Crystal record: ZrVO4F (C2/m)

The starting structure is a calculated one from the Alexandria database (agm005047263).

How was it computed?
HSE06: hybrid DFT (VASP), gave the structure
r2SCAN: meta-GGA DFT (VASP), relaxed for itself
LDA+U: local-orbital DFT (SIESTA; U = 3.5 eV on V 3d), at the HSE06 geometry
MACE-MPA-0: machine-learned potential, relaxed for itself

Computing times, on virtual CPUs of a shared Intel Xeon server
Method | k-points | One run
HSE06 (VASP) | 3×3×3 | not given
r2SCAN (VASP) | 5×5×4 | not given
LDA+U (SIESTA) | 5×5×4 | 1.8 min on 4 CPUs
MS2 (GPAW) | 5×5×4 | not given
mTASK (VASP) | 5×5×4 | not given
MACE-MPA-0 | n/a | under 1 s on 1 CPU
One run is the wall time to compute the 14-atom cell from scratch, at fixed geometry with those k-points, plus any analysis of its bands, orbitals and charges, which differs between methods. Semilocal runs correct the energies, forces and stresses of HSE06 (VASP) for a coarse k-mesh, and a single run's time leaves them out.

The HSE06 k-mesh is coarse, which can put its gap about 0.05 eV off.

Where are the atoms?
{"space_group": "C2/m (No. 12)", "abc_angstrom": [9.004, 6.769, 6.497], "angles": [90, 108.61, 90], "sites": [["O", "4i", 0.2551, 0, 0.4457], ["O", "4i", 0.4586, 0, 0.2326], ["O", "8j", 0.2074, 0.309, 0.152], ["F", "4i", 0.0155, 0, 0.8301], ["V", "4i", 0.6525, 0, 0.2895], ["Zr", "4i", 0.2154, 0, 0.1034]]}

Zr has 2 F at 2.09 to 2.25 and 6 O at 2.08 to 2.38 Å; V has 4 O at 1.65 to 1.73 Å.

What does the calculation predict?
Property | Method and value
Band gap (eV) | HSE06 gives 4.24, r2SCAN gives 3.01, LDA+U gives 2.83
Formation energy (eV/atom) | HSE06 gives −3.105, r2SCAN gives −3.227
Volume per atom (Å³) | HSE06 gives 13.40, r2SCAN gives 13.51, MACE-MPA-0 gives 14.18
Harmonic-mean electron mass (m_e) | r2SCAN gives 1.615, LDA+U gives 1.633

In HSE06 the gap is indirect.

What is known of its stability?
At 0 K, MACE-MPA-0 finds it unstable against strain.